Tetragonal Hg5SeTe4 from first principles

Hg5SeTe4 was derived from Pb5SeTe4 (I4/mmm; itself made from PbTe by substitution) by replacing Pb by Hg.

The geometry is from r2SCAN (VASP, 500 eV cutoff) under symmetry constraints. Values from PBEsol (VASP) and the machine-learned potential PET-OMAD-S follow a separate relaxation.

Computing times, on virtual CPUs of a shared Intel Xeon server
Method | k-points | One run
r2SCAN (VASP) | 7×7×7 | 3.6 min on 4 CPUs
PBEsol (VASP) | 7×7×7 | 5 min on 1 CPU
revTPSS (VASP) | 7×7×7 | 9.1 min on 2 CPUs
HSE06 (VASP) | 4×4×4 | 19 min on 16 CPUs
PET-OMAD-S | n/a | under 1 s on 1 CPU
One run is the wall time to compute the 10-atom cell from scratch, at fixed geometry with those k-points, plus any analysis of its bands, orbitals and charges, which differs between methods.

A machine-learned potential finds that this structure, once disturbed, distorts and gains at least 87 meV per atom. The density of states is a broadened average over interpolated bands, and can be 20% or more from the value at the Fermi level itself.

Formation energy (eV/atom): r2SCAN gives −0.054, PBEsol gives −0.065, PET-OMAD-S gives −0.068
Volume per atom (Å³): r2SCAN gives 27.56, PBEsol gives 26.38, PET-OMAD-S gives 26.30
Bulk modulus (GPa): PET-OMAD-S gives 53
Density of states at E_F (states/eV per atom): r2SCAN gives 0.55, PBEsol gives 0.53

It has no band gap in r2SCAN.

At 0 K, local-orbital rev-vdW-DF2 in the program CP2K finds no imaginary vibration at the zone centre, though PET-OMAD-S finds it unstable, with imaginary vibration in a supercell of 40 atoms (down to 47i cm⁻¹).

The crystal is tetragonal (I4/mmm). Its primitive cell in JSON:
{"lattice_angstrom": [[0.0, -4.2587, 0.0], [-4.2587, 0.0, 0.0], [2.1294, -2.1294, -15.1948]], "species": ["Se", "Te", "Te", "Te", "Te", "Hg", "Hg", "Hg", "Hg", "Hg"], "fractional": [[0.5, 0.5, 0.0], [0.697, 0.303, 0.6061], [0.0949, 0.9051, 0.8101], [0.9051, 0.0949, 0.1899], [0.303, 0.697, 0.3939], [0.5945, 0.4055, 0.811], [0.0, 0.0, 0.0], [0.4055, 0.5945, 0.189], [0.7991, 0.2009, 0.4017], [0.2009, 0.7991, 0.5983]]}